Crystal record: KAgRuCl6 (P312)

The starting structure is a calculated one from the Alexandria database (agm005086066).

Method
We optimised the atoms and lattice with plane-wave r2SCAN in VASP, keeping the symmetry. For comparison we relaxed it with PBEsol (VASP) and the machine-learned potential MACE-MPA-0.

Computing times, on virtual CPUs of a shared Intel Xeon server
Method | k-points | One run
r2SCAN (VASP) | 5×5×4 | not given
r2SCAN (GPAW) | 5×5×4 | 18 min on 8 CPUs
PBEsol (VASP) | 5×5×4 | not given
r2SCAN+rVV10 (VASP) | 5×5×4 | not given
HLE17 (VASP) | 5×5×4 | not given
HSE06 (Quantum ESPRESSO) | 3×3×2 | not given
MACE-MPA-0 | n/a | under 1 s on 1 CPU
PBEsol+DMFT (w2dynamics) | 6×6×6 | not given
One run is the wall time to compute the 9-atom cell from scratch, at fixed geometry with those k-points, plus any analysis of its bands, orbitals and charges, which differs between methods. DMFT's k-points and times are for primitive cells, which can have fewer atoms, and one run covers its bands and all the iterations of its loop.

The spins were started parallel, and another order may lie lower. A review of the runs doubts the band gap from HSE06 (Quantum ESPRESSO), as the run may have ended in a false, metastable or unconverged electronic or spin state.

Structure
The crystal is trigonal (P312). Its primitive cell in extended XYZ format, in Å:
9
Lattice="6.664 0 0 -3.332 5.7712 0 0 0 6.5969" pbc="T T T"
Cl 2.42 0.238 4.638
Cl 5.248 1.977 4.638
Cl 2.328 3.556 4.638
Cl 4.336 3.556 1.959
Cl 4.244 0.238 1.959
Cl 1.416 1.977 1.959
K 0 0 0
Ru 3.332 1.924 3.298
Ag 0 3.847 3.298

K has 6 Cl at 3.12 Å; Ag has 6 Cl at 2.70 Å; Ru has 6 Cl at 2.34 Å.

Properties
Formation energy (eV/atom): r2SCAN gives −1.035, PBEsol gives −0.861, MACE-MPA-0 gives −0.961
Spin moment per atom (μB): r2SCAN gives 0.22, PBEsol gives 0.22
Volume per atom (Å³): r2SCAN gives 28.19, PBEsol gives 27.46, MACE-MPA-0 gives 30.06
Bulk modulus (GPa): MACE-MPA-0 gives 12

It has no band gap in r2SCAN. The hybrid CAM-B3LYP in the program VASP has no result, as it ends with partly filled bands, in which exact exchange at long range can trap a run. Dynamical mean-field theory (PBEsol+DMFT in w2dynamics; U = 4.8 eV and J = 0.62 eV on Ru d; a static U of 4 eV on Cl p) describes the paramagnet at 600 K. Such results depend on U and J, and a gap is typically 0.6 eV off. The paramagnet is an insulator, whose states are 23% Ru d just below the gap and 79% just above. It has a gap of about 0.3 eV and unscreened d moments of up to 1.8 μB.

Stability
At 0 K, MACE-MPA-0 finds no imaginary vibration in a supercell of 72 atoms.